Relaxed structures: CdZn3S4

In CdZn3S4, every Cd atom was replaced by Be, Mg or Hg. Each began in the structure of CdZn3S4, and the atoms and the lattice relaxed within its symmetry.

MgZn3S4 (P3m1), held on the lattice of CdZn3S4, relaxed in PBEsol (VASP):
{"group": "P3m1", "cell": {"a": 3.855, "c": 12.774}, "sites": [["Mg", "1b", "1/3", "2/3", 0.5003], ["S", "1b", "1/3", "2/3", 0.1845], ["S", "1b", "1/3", "2/3", 0.6949], ["S", "1c", "2/3", "1/3", 0.4282], ["S", "1c", "2/3", "1/3", 0.9402], ["Zn", "1b", "1/3", "2/3", 0.0006], ["Zn", "1c", "2/3", "1/3", 0.2449], ["Zn", "1c", "2/3", "1/3", 0.7564]]}
